Computed properties of MgHf12In3 (P4/mmm)

The starting structure is a calculated one from the Alexandria database (agm005919429).

Our DFT code relaxed the cell in r2SCAN, with our DFT code's soft PAW datasets, plane waves to 500 eV, Gaussian smearing of 0.1 eV. That geometry also served for the hybrid HSE03 (our DFT code). A copy was also relaxed with the machine-learned potential PET-OMAD-S and the hybrid HSE06 (our DFT code).

Computing times, on virtual CPUs of a shared AMD EPYC server
Method | k-points | One run
r2SCAN (our DFT code) | 8×8×2 | 2.5 min on 8 CPUs
r2SCAN (VASP) | 8×8×2 | not given
r2SCAN+SOC (our DFT code) | 8×8×2 | 4.9 min on 8 CPUs
HSE03 (our DFT code) | 8×8×2 | 97 s on 16 CPUs
HSE06 (our DFT code) | 8×8×2 | 2.1 min on 16 CPUs
PET-OMAD-S | n/a | under 1 s on 1 CPU
One run is the wall time to compute the 16-atom cell from scratch, at fixed geometry with those k-points, plus any analysis of its bands, orbitals and charges, which differs between methods.

HSE03 tends to make a metal's bands too wide and its moments too large, so a GGA is often nearer to measurement. HSE06 tends to make a metal's bands too wide and its moments too large, so a GGA is often nearer to measurement. HSE03 is the screened hybrid HSE with about the range that was first printed for it, which is shorter than HSE06's. The density of states is a broadened average over interpolated bands, and can be 20% or more from the value at the Fermi level itself. The k-mesh alone can make changes of about 3% in the density of states, so its trend here is hardly resolved.

Tetragonal, P4/mmm (No. 123), with a = 4.416 Å, c = 17.660 Å
Mg 1a (0, 0, 0)
In 1b (0, 0, 1/2), 2g (0, 0, 0.2496)
Hf 1c (1/2, 1/2, 0), 1d (1/2, 1/2, 1/2), 2h (1/2, 1/2, 0.2509), 4i (0, 1/2, 0.1251), 4i (0, 1/2, 0.3751)

At 0 K, PET-OMAD-S finds no imaginary vibration in a supercell of 64 atoms.

Formation energy (eV/atom): r2SCAN gives −0.111, PET-OMAD-S gives −0.113, HSE06 gives −0.067
Bulk modulus (GPa): PET-OMAD-S gives 92
Density of states within 0.4 eV of E_F (states/eV per atom): r2SCAN gives 0.81, HSE03 gives 0.73, HSE06 gives 0.69